Relaxed structures: MoBr4

One point defect at a time was put into MoBr4: Br vacancy (site 1 of 3); Br vacancy (site 2 of 3); Mo vacancy. The perfect cell has 30 atoms. Its lattice was held, and the atoms relaxed.

A neutral Br vacancy (site 1 of 3) in MoBr4 (C2/m), 30-atom cell, spin-polarized, relaxed in r2SCAN+rVV10:
{"group": "Cm", "cell": {"a": 12.199, "b": 20.784, "c": 8.612, "beta": 131.71}, "sites": [["Br", "2a", 0.1929, 0.5, 0.1655], ["Br", "2a", 0.2935, 0.5, 0.8291], ["Br", "2a", 0.3082, 0, 0.8428], ["Br", "4b", 0.024, 0.4155, 0.3085], ["Br", "4b", 0.0269, 0.2542, 0.3095], ["Br", "4b", 0.0508, 0.0794, 0.3178], ["Br", "4b", 0.194, 0.1736, 0.1579], ["Br", "4b", 0.2249, 0.337, 0.1908], ["Br", "4b", 0.2762, 0.1629, 0.8133], ["Br", "4b", 0.2901, 0.3244, 0.825], ["Br", "4b", 0.4677, 0.2444, 0.6859], ["Br", "4b", 0.4715, 0.0838, 0.6922], ["Br", "4b", 0.484, 0.4201, 0.7048], ["Mo", "4b", 0, 0.2688, 0.0002], ["Mo", "4b", 0.0001, 0.4057, 0.0021], ["Mo", "4b", 0.4797, 0.4055, 0.9811]]}

A neutral Br vacancy (site 1 of 3) in MoBr4 (C2/m), 30-atom cell, spin-polarized, relaxed in rVV10 (doubtful):
{"group": "Cm", "cell": {"a": 12.175, "b": 21.081, "c": 8.626, "beta": 131.66}, "sites": [["Br", "2a", 0.1953, 0.5, 0.1568], ["Br", "2a", 0.2089, 0, 0.1707], ["Br", "2a", 0.303, 0, 0.8295], ["Br", "4b", 0.0175, 0.0796, 0.2995], ["Br", "4b", 0.03, 0.4169, 0.3093], ["Br", "4b", 0.0339, 0.2574, 0.3189], ["Br", "4b", 0.2133, 0.1765, 0.1773], ["Br", "4b", 0.2294, 0.3377, 0.1904], ["Br", "4b", 0.2683, 0.1623, 0.803], ["Br", "4b", 0.3049, 0.3255, 0.8446], ["Br", "4b", 0.4411, 0.4211, 0.6777], ["Br", "4b", 0.4718, 0.245, 0.6861], ["Br", "4b", 0.4773, 0.0842, 0.6891], ["Mo", "4b", 0.0223, 0.0957, 0.022], ["Mo", "4b", 0.4996, 0.0954, 0.9963], ["Mo", "4b", 0.4997, 0.2285, 0.9994]]}

A neutral Br vacancy (site 2 of 3) in MoBr4 (C2/m), 30-atom cell, spin-polarized, relaxed in r2SCAN+rVV10:
{"group": "Cm", "cell": {"a": 12.199, "b": 20.784, "c": 8.612, "beta": 131.71}, "sites": [["Br", "2a", 0.1872, 0.5, 0.1539], ["Br", "2a", 0.2186, 0, 0.1787], ["Br", "2a", 0.2733, 0.5, 0.8091], ["Br", "4b", 0.0147, 0.4173, 0.2889], ["Br", "4b", 0.0285, 0.0794, 0.3093], ["Br", "4b", 0.0354, 0.2518, 0.3178], ["Br", "4b", 0.1911, 0.1643, 0.1583], ["Br", "4b", 0.2337, 0.3292, 0.1939], ["Br", "4b", 0.2841, 0.1682, 0.8242], ["Br", "4b", 0.31, 0.3335, 0.8403], ["Br", "4b", 0.4457, 0.0816, 0.6832], ["Br", "4b", 0.4711, 0.4203, 0.6875], ["Br", "4b", 0.4758, 0.247, 0.6913], ["Mo", "4b", 0.0055, 0.2601, 0.0046], ["Mo", "4b", 0.0148, 0.3947, 0.0131], ["Mo", "4b", 0.4964, 0.4301, 0.9955]]}

A neutral Br vacancy (site 2 of 3) in MoBr4 (C2/m), 30-atom cell, spin-polarized, relaxed in rVV10 (doubtful):
{"group": "Cm", "cell": {"a": 12.175, "b": 21.081, "c": 8.626, "beta": 131.66}, "sites": [["Br", "2a", 0.2303, 0, 0.1941], ["Br", "2a", 0.2791, 0.5, 0.8202], ["Br", "2a", 0.3057, 0, 0.8408], ["Br", "4b", 0.0264, 0.254, 0.3148], ["Br", "4b", 0.0283, 0.0795, 0.3159], ["Br", "4b", 0.0668, 0.4189, 0.3218], ["Br", "4b", 0.1924, 0.1673, 0.1619], ["Br", "4b", 0.219, 0.3317, 0.1758], ["Br", "4b", 0.2572, 0.1711, 0.8024], ["Br", "4b", 0.3065, 0.3351, 0.8405], ["Br", "4b", 0.4605, 0.2475, 0.6746], ["Br", "4b", 0.4715, 0.4209, 0.6878], ["Br", "4b", 0.4926, 0.0829, 0.7185], ["Mo", "4b", 0.004, 0.0708, 0.0052], ["Mo", "4b", 0.478, 0.1072, 0.9804], ["Mo", "4b", 0.493, 0.2381, 0.994]]}

A neutral Mo vacancy in MoBr4 (C2/m), 30-atom cell, spin-polarized, relaxed in r2SCAN+rVV10 (doubtful: the cell, or its vacuum, may be too small for this result):
29
Lattice="-5.5917 0 6.5492 6.6044 0 6.2887 6.098 10.3922 -0.1303" pbc="T T T"
Br 1.497 3.426 0.926
Br 4.805 5.122 1.93
Br 4.847 8.717 1.965
Br 8.504 8.64 3.745
Br 1.758 8.717 4.324
Br 1.825 1.865 4.354
Br 1.8 5.122 4.359
Br 5.105 6.981 5.239
Br 4.862 0.022 5.29
Br -1.196 3.46 5.325
Br 5.107 3.426 5.363
Br -0.924 0.066 5.476
Mo 6.604 1.455 6.289
Mo 6.604 5.415 6.289
Mo 0.506 1.905 6.419
Mo 0.506 4.923 6.419
Mo 0.506 8.933 6.419
Br 1.978 6.911 7.309
Br 8.104 6.981 7.339
Br 1.937 0.066 7.362
Br -3.849 0.022 7.548
Br 2.209 3.46 7.513
Br 5.295 5.178 8.347
Br 5.35 1.652 8.385
Br -0.812 1.865 8.484
Br 4.705 8.64 8.832
Br 2.267 1.652 10.741
Br 2.322 5.178 10.78
Br 5.639 6.911 11.818

A neutral Mo vacancy in MoBr4 (C2/m), 30-atom cell, spin-polarized, relaxed in rVV10 (doubtful: the cell, or its vacuum, may be too small for this result):
29
Lattice="-5.5873 0 6.5721 6.585 0 6.2986 6.0862 10.5406 -0.1367" pbc="T T T"
Br 1.511 3.494 0.946
Br 4.769 5.195 1.952
Br 4.824 8.843 1.993
Br 8.45 8.769 3.759
Br 1.844 1.868 4.34
Br 1.816 5.195 4.346
Br 1.761 8.843 4.306
Br 5.046 7.091 5.249
Br 4.814 0.033 5.294
Br -1.225 3.491 5.323
Br 5.074 3.494 5.352
Br -0.943 0.03 5.462
Mo 6.585 1.489 6.299
Mo 6.585 5.517 6.299
Mo 0.499 1.906 6.435
Mo 0.499 4.982 6.435
Mo 0.499 9.058 6.435
Br 1.991 7.005 7.335
Br 8.124 7.091 7.348
Br 1.94 0.03 7.408
Br 2.222 3.491 7.548
Br -3.816 0.033 7.576
Br 5.316 1.686 8.425
Br 5.256 5.28 8.389
Br -0.846 1.868 8.531
Br 4.72 8.769 8.838
Br 2.267 1.686 10.744
Br 2.327 5.28 10.78
Br 5.592 7.005 11.834
